Relaxed structures: Hf2Sn

The outermost plane of Hf on both faces of a (001) film of Hf2Sn was replaced by Ti, Zr or Nb. The film has 9 atoms in its cell. They relaxed, at the in-plane lattice that an earlier step gave it.

A (001) film of Hf2Sn, about 14 Å thick, relaxed in PBEsol (VASP):
9
Lattice="3.6381 0 0 0 3.6381 0 0 0 25.7382" pbc="T T F"
Hf 0 0 6.614
Sn 1.819 1.819 8.127
Hf 0 0 9.644
Hf 1.819 1.819 11.296
Sn 0 0 12.869
Hf 1.819 1.819 14.442
Hf 0 0 16.094
Sn 1.819 1.819 17.612
Hf 0 0 19.124

A (001) film of Hf2Sn, about 14 Å thick, with Ti for the outermost Hf, relaxed in PBEsol (VASP):
9
Lattice="3.6381 0 0 0 3.6381 0 0 0 25.5339" pbc="T T F"
Ti 0 0 6.728
Sn 1.819 1.819 7.957
Hf 0 0 9.526
Hf 1.819 1.819 11.204
Sn 0 0 12.767
Hf 1.819 1.819 14.33
Hf 0 0 16.008
Sn 1.819 1.819 17.577
Ti 0 0 18.806

A (001) film of Hf2Sn, about 14 Å thick, with Zr for the outermost Hf, relaxed in PBEsol (VASP):
9
Lattice="3.6381 0 0 0 3.6381 0 0 0 25.5339" pbc="T T F"
Zr 0 0 6.492
Sn 1.819 1.819 8.007
Hf 0 0 9.535
Hf 1.819 1.819 11.193
Sn 0 0 12.767
Hf 1.819 1.819 14.341
Hf 0 0 15.998
Sn 1.819 1.819 17.527
Zr 0 0 19.042

A (001) film of Hf2Sn, about 14 Å thick, with Nb for the outermost Hf, relaxed in PBEsol (VASP):
9
Lattice="3.6381 0 0 0 3.6381 0 0 0 25.5339" pbc="T T F"
Nb 0 0 6.71
Sn 1.819 1.819 7.946
Hf 0 0 9.503
Hf 1.819 1.819 11.212
Sn 0 0 12.767
Hf 1.819 1.819 14.322
Hf 0 0 16.031
Sn 1.819 1.819 17.588
Nb 0 0 18.824
